Trigonal MoNiGe4 from first principles

This crystal was built from RuNiSi4 (R-3m; itself made from NiSi2 by substitution) by replacing Si by Ge, then replacing Ru by Mo.

We optimised the atoms and lattice with plane-wave r2SCAN in VASP, keeping the symmetry. We then ran WC (GPAW) on the result. For comparison we relaxed it with PBEsol (VASP) and the machine-learned potential PET-OMat-S.

Computing times, on virtual CPUs of a shared Intel Xeon server
Method | k-points | One run
r2SCAN (VASP) | 11×11×11 | not given
PBEsol (VASP) | 11×11×11 | not given
WC (GPAW) | 11×11×11 | 14 min on 2 CPUs
LAK (VASP) | 11×11×11 | not given
PET-OMat-S | n/a | under 1 s on 1 CPU
One run is the wall time to compute the 6-atom cell from scratch, at fixed geometry with those k-points, plus any analysis of its bands, orbitals and charges, which differs between methods.

A machine-learned potential finds that this structure, once disturbed, distorts and gains at least 51 meV per atom. The properties listed below are for a state with no moment on Ni. The density of states is a broadened average over interpolated bands, and can be 20% or more from the value at the Fermi level itself.

The crystal is trigonal (R-3m). Its primitive cell in extended XYZ format, in Å:
6
Lattice="1.9386 0 3.3577 -3.8771 0 0 -1.9386 -7.5535 -1.1192" pbc="T T T"
Ge -1.939 -1.335 1.119
Ge -3.877 -2.797 0
Ge 0 -4.757 2.238
Ge -1.939 -6.218 1.119
Ni -1.939 -3.777 1.119
Mo 0 0 0

Method | Formation energy (eV/atom) | Volume per atom (Å³) | Bulk modulus (GPa) | Density of states at E_F (states/eV per atom)
r2SCAN | 0.112 | 16.39 | n/a | 0.39
PBEsol | 0.022 | 16.24 | n/a | 0.45
PET-OMat-S | 0.067 | 16.79 | 114 | n/a
WC | n/a | n/a | n/a | 0.46

It has no band gap in r2SCAN.

At 0 K, PET-OMat-S finds it unstable, with imaginary vibration in a supercell of 24 atoms (down to 90i cm⁻¹). In r2SCAN it is unstable against its elements.